Relaxed structures: Sc2InAlN4

A uniaxial stress strained Sc2InAlN4 along [010]. Positive strain is tensile. Indices refer to the conventional cell of the ordered crystal (Pm). On the hexagonal axes of the simpler crystal in which Al and In aren't told apart, [010] is of the type <11-20>. The atoms and the rest of the lattice relaxed, so that the only stress is the imposed one.

Sc2InAlN4 (Pm), -2% uniaxial strain along [010], relaxed in r2SCAN:
{"group": "Pm", "cell": {"a": 5.291, "b": 3.363, "c": 6.033, "beta": 90.11}, "sites": [["Al", "1a", 0.9959, 0, 0.9979], ["In", "1b", 0.0088, 0.5, 0.4952], ["N", "1a", 0.1104, 0, 0.6993], ["N", "1a", 0.6395, 0, 0.0007], ["N", "1b", 0.1031, 0.5, 0.1393], ["N", "1b", 0.5958, 0.5, 0.4958], ["Sc", "1a", 0.5084, 0, 0.6763], ["Sc", "1b", 0.5109, 0.5, 0.162]]}

Sc2InAlN4 (Pm), -2% uniaxial strain along [010], relaxed in PBEsol:
{"group": "Pm", "cell": {"a": 5.249, "b": 3.361, "c": 6.02, "beta": 90.13}, "sites": [["Al", "1a", 0.9966, 0, 0.9985], ["In", "1b", 0.0103, 0.5, 0.495], ["N", "1a", 0.1106, 0, 0.6987], ["N", "1a", 0.6365, 0, 0.0009], ["N", "1b", 0.1031, 0.5, 0.1397], ["N", "1b", 0.5945, 0.5, 0.4958], ["Sc", "1a", 0.5098, 0, 0.6758], ["Sc", "1b", 0.5114, 0.5, 0.1622]]}

Sc2InAlN4 (Pm), -1% uniaxial strain along [010], relaxed in r2SCAN:
{"group": "Pm", "cell": {"a": 5.264, "b": 3.397, "c": 6.019, "beta": 90.13}, "sites": [["Al", "1a", 0.9963, 0, 0.9982], ["In", "1b", 0.0103, 0.5, 0.496], ["N", "1a", 0.1094, 0, 0.6985], ["N", "1a", 0.6382, 0, 0.0017], ["N", "1b", 0.1022, 0.5, 0.1385], ["N", "1b", 0.5945, 0.5, 0.4968], ["Sc", "1a", 0.5097, 0, 0.6756], ["Sc", "1b", 0.5122, 0.5, 0.1615]]}

Sc2InAlN4 (Pm), -1% uniaxial strain along [010], relaxed in PBEsol:
{"group": "Pm", "cell": {"a": 5.217, "b": 3.395, "c": 6.009, "beta": 90.14}, "sites": [["Al", "1a", 0.9972, 0, 0.9988], ["In", "1b", 0.0121, 0.5, 0.4957], ["N", "1a", 0.1093, 0, 0.6978], ["N", "1a", 0.6349, 0, 0.0018], ["N", "1b", 0.1019, 0.5, 0.1388], ["N", "1b", 0.593, 0.5, 0.4968], ["Sc", "1a", 0.5114, 0, 0.6752], ["Sc", "1b", 0.513, 0.5, 0.1617]]}

Sc2InAlN4 (Pm), +1% uniaxial strain along [010], relaxed in r2SCAN:
{"group": "Pm", "cell": {"a": 5.198, "b": 3.466, "c": 5.997, "beta": 90.15}, "sites": [["Al", "1a", 0.9973, 0, 0.9987], ["In", "1b", 0.0142, 0.5, 0.4974], ["N", "1a", 0.1066, 0, 0.6968], ["N", "1a", 0.6352, 0, 0.0036], ["N", "1b", 0.0998, 0.5, 0.1368], ["N", "1b", 0.5915, 0.5, 0.4987], ["Sc", "1a", 0.513, 0, 0.6743], ["Sc", "1b", 0.5153, 0.5, 0.1604]]}

Sc2InAlN4 (Pm), +1% uniaxial strain along [010], relaxed in PBEsol:
{"group": "Pm", "cell": {"a": 5.137, "b": 3.464, "c": 5.992, "beta": 90.17}, "sites": [["Al", "1a", 0.9987, 0, 0.9994], ["In", "1b", 0.017, 0.5, 0.4971], ["N", "1a", 0.1057, 0, 0.6961], ["N", "1a", 0.6311, 0, 0.0038], ["N", "1b", 0.0988, 0.5, 0.137], ["N", "1b", 0.5893, 0.5, 0.4986], ["Sc", "1a", 0.5154, 0, 0.674], ["Sc", "1b", 0.5167, 0.5, 0.1607]]}

Sc2InAlN4 (Pm), +2% uniaxial strain along [010], relaxed in r2SCAN:
{"group": "Pm", "cell": {"a": 5.158, "b": 3.5, "c": 5.988, "beta": 90.16}, "sites": [["Al", "1a", 0.9979, 0, 0.999], ["In", "1b", 0.0167, 0.5, 0.498], ["N", "1a", 0.1048, 0, 0.6959], ["N", "1a", 0.6333, 0, 0.0046], ["N", "1b", 0.0983, 0.5, 0.1359], ["N", "1b", 0.5896, 0.5, 0.4996], ["Sc", "1a", 0.5151, 0, 0.6737], ["Sc", "1b", 0.5172, 0.5, 0.1599]]}

Sc2InAlN4 (Pm), +2% uniaxial strain along [010], relaxed in PBEsol:
{"group": "Pm", "cell": {"a": 5.076, "b": 3.498, "c": 5.995, "beta": 90.17}, "sites": [["Al", "1a", 0, 0, 0.9997], ["In", "1b", 0.0211, 0.5, 0.4976], ["N", "1a", 0.1028, 0, 0.6953], ["N", "1a", 0.6282, 0, 0.0046], ["N", "1b", 0.0962, 0.5, 0.1362], ["N", "1b", 0.5864, 0.5, 0.4995], ["Sc", "1a", 0.5186, 0, 0.6735], ["Sc", "1b", 0.5196, 0.5, 0.1603]]}

Sc2InAlN4 (Pm), +2% uniaxial strain along [010], other dimensions held, relaxed in r2SCAN:
{"group": "Pm", "cell": {"a": 5.233, "b": 3.5, "c": 6.008, "beta": 90.14}, "sites": [["Al", "1a", 0.9967, 0, 0.9985], ["In", "1b", 0.0133, 0.5, 0.4982], ["N", "1a", 0.1072, 0, 0.6962], ["N", "1a", 0.6356, 0, 0.004], ["N", "1b", 0.1005, 0.5, 0.1365], ["N", "1b", 0.5918, 0.5, 0.4994], ["Sc", "1a", 0.5124, 0, 0.6738], ["Sc", "1b", 0.5153, 0.5, 0.1601]]}

Sc2InAlN4 (Pm), +2% uniaxial strain along [010], other dimensions held, relaxed in PBEsol:
{"group": "Pm", "cell": {"a": 5.18, "b": 3.498, "c": 5.999, "beta": 90.16}, "sites": [["Al", "1a", 0.9979, 0, 0.9993], ["In", "1b", 0.0155, 0.5, 0.498], ["N", "1a", 0.1069, 0, 0.6954], ["N", "1a", 0.6319, 0, 0.0042], ["N", "1b", 0.0999, 0.5, 0.1367], ["N", "1b", 0.5899, 0.5, 0.4994], ["Sc", "1a", 0.5144, 0, 0.6734], ["Sc", "1b", 0.5164, 0.5, 0.1603]]}
